Relaxed structures: Pb5HgTe6

Films of Pb5HgTe6 with (010) faces were cut to different thicknesses. Each has the bulk's composition, and bare surfaces. Indices refer to the conventional cell of the ordered crystal (C2/m). On the cubic axes of the simpler crystal in which Hg and Pb aren't told apart, (010) is of the type {110}. The in-plane lattice was held at the bulk's, and all atoms relaxed.

The (010) surface of Pb5HgTe6 (C2/m), 6.8 Å film, relaxed in r2SCAN:
12
Lattice="7.9462 -0.0057 0 -2.6497 7.4641 0 0 0 17.6267" pbc="T T F"
Pb 0 0 6.68
Te 5.212 1.742 6.688
Pb 2.648 3.729 6.683
Te 0.084 5.717 6.688
Hg 3.973 -0.003 8.813
Te 1.327 1.861 8.813
Pb -1.325 3.732 8.813
Te 3.97 5.597 8.813
Pb 0 0 10.947
Te 5.212 1.742 10.938
Pb 2.648 3.729 10.944
Te 0.084 5.717 10.938

The (010) surface of Pb5HgTe6 (C2/m), 6.8 Å film, relaxed in PBEsol:
12
Lattice="7.8306 0 0 -2.6058 7.3533 0 0 0 17.6267" pbc="T T F"
Pb 0 0 6.686
Te 5.137 1.719 6.715
Pb 2.612 3.677 6.691
Te 0.088 5.634 6.715
Hg 3.915 0 8.813
Te 1.343 1.81 8.813
Pb -1.303 3.677 8.813
Te 3.882 5.544 8.813
Pb 0 0 10.94
Te 5.137 1.719 10.912
Pb 2.612 3.677 10.936
Te 0.088 5.634 10.912

The (010) surface of Pb5HgTe6 (C2/m), 13.5 Å film, relaxed in r2SCAN:
24
Lattice="7.9462 -0.0057 0 -2.6497 7.4641 0 0 0 24.3819" pbc="T T F"
Te 5.483 2.113 6.134
Te -0.186 5.345 6.134
Pb 0 0 6.642
Pb 2.648 3.729 6.609
Hg 3.973 -0.003 6.758
Te 1.437 1.805 8.606
Pb -1.325 3.732 8.642
Te 3.86 5.653 8.606
Te 5.29 1.861 11.014
Te 0.006 5.598 11.014
Pb 0 0 11.29
Pb 2.648 3.729 11.262
Pb 3.973 -0.003 13.12
Pb -1.325 3.732 13.091
Te 1.331 1.865 13.368
Te 3.966 5.593 13.368
Pb 0 0 15.74
Te 5.184 1.921 15.776
Te 0.112 5.537 15.776
Hg 2.648 3.729 17.624
Pb -1.325 3.732 17.74
Pb 3.973 -0.003 17.773
Te 1.139 1.613 18.248
Te 4.158 5.845 18.248

The (010) surface of Pb5HgTe6 (C2/m), 13.5 Å film, relaxed in PBEsol:
24
Lattice="7.8306 0 0 -2.6058 7.3533 0 0 0 24.3819" pbc="T T F"
Te 5.403 2.088 6.262
Te -0.178 5.265 6.262
Pb 0 0 6.747
Pb 2.612 3.677 6.73
Hg 3.915 0 7.096
Te 1.47 1.73 8.729
Pb -1.303 3.677 8.712
Te 3.755 5.624 8.729
Te 5.202 1.808 10.995
Te 0.022 5.545 10.995
Pb 0 0 11.325
Pb 2.612 3.677 11.251
Pb 3.915 0 13.131
Pb -1.303 3.677 13.057
Te 1.325 1.868 13.387
Te 3.899 5.485 13.387
Pb 0 0 15.67
Te 5.057 1.947 15.653
Te 0.167 5.406 15.653
Hg 2.612 3.677 17.286
Pb -1.303 3.677 17.635
Pb 3.915 0 17.652
Te 1.125 1.588 18.119
Te 4.1 5.765 18.119

The (010) surface of Pb5HgTe6 (C2/m), 20.3 Å film, relaxed in r2SCAN:
36
Lattice="7.9462 -0.0057 0 -2.6497 7.4641 0 0 0 31.1371" pbc="T T F"
Te 5.491 2.122 6.034
Te -0.194 5.337 6.034
Hg 3.973 -0.003 6.531
Pb 2.648 3.729 6.52
Pb 0 0 6.557
Te 1.435 1.81 8.53
Te 3.862 5.648 8.53
Pb -1.325 3.732 8.659
Te 5.29 1.856 10.916
Te 0.007 5.602 10.916
Pb 0 0 11.07
Pb 2.648 3.729 11.058
Pb -1.325 3.732 13.054
Pb 3.973 -0.003 13.23
Te 1.307 1.839 13.252
Te 3.989 5.619 13.252
Pb 0 0 15.569
Te 5.045 2 15.569
Hg 2.648 3.729 15.569
Te 0.252 5.458 15.569
Pb 3.973 -0.003 17.907
Te 1.307 1.839 17.885
Te 3.989 5.619 17.885
Pb -1.325 3.732 18.083
Pb 0 0 20.068
Pb 2.648 3.729 20.079
Te 5.29 1.856 20.221
Te 0.007 5.602 20.221
Pb -1.325 3.732 22.478
Te 1.435 1.81 22.607
Te 3.862 5.648 22.607
Pb 0 0 24.58
Hg 3.973 -0.003 24.606
Pb 2.648 3.729 24.617
Te 5.491 2.122 25.103
Te -0.194 5.337 25.103

The (010) surface of Pb5HgTe6 (C2/m), 20.3 Å film, relaxed in PBEsol:
36
Lattice="7.8306 0 0 -2.6058 7.3533 0 0 0 31.1371" pbc="T T F"
Te 5.412 2.104 6.255
Te -0.188 5.249 6.255
Pb 0 0 6.703
Pb 2.612 3.677 6.696
Hg 3.915 0 6.968
Te 1.461 1.731 8.699
Te 3.764 5.623 8.699
Pb -1.303 3.677 8.8
Te 5.2 1.797 10.996
Te 0.025 5.556 10.996
Pb 2.612 3.677 11.116
Pb 0 0 11.18
Pb -1.303 3.677 13.128
Pb 3.915 0 13.301
Te 1.321 1.864 13.34
Te 3.903 5.489 13.34
Pb 0 0 15.569
Te 5.091 1.933 15.569
Hg 2.612 3.677 15.569
Te 0.134 5.42 15.569
Pb 3.915 0 17.836
Te 1.321 1.864 17.797
Te 3.903 5.489 17.797
Pb -1.303 3.677 18.009
Pb 0 0 19.957
Pb 2.612 3.677 20.021
Te 5.2 1.797 20.141
Te 0.025 5.556 20.141
Pb -1.303 3.677 22.338
Te 1.461 1.731 22.439
Te 3.764 5.623 22.439
Hg 3.915 0 24.169
Pb 0 0 24.435
Pb 2.612 3.677 24.441
Te 5.412 2.104 24.882
Te -0.188 5.249 24.882
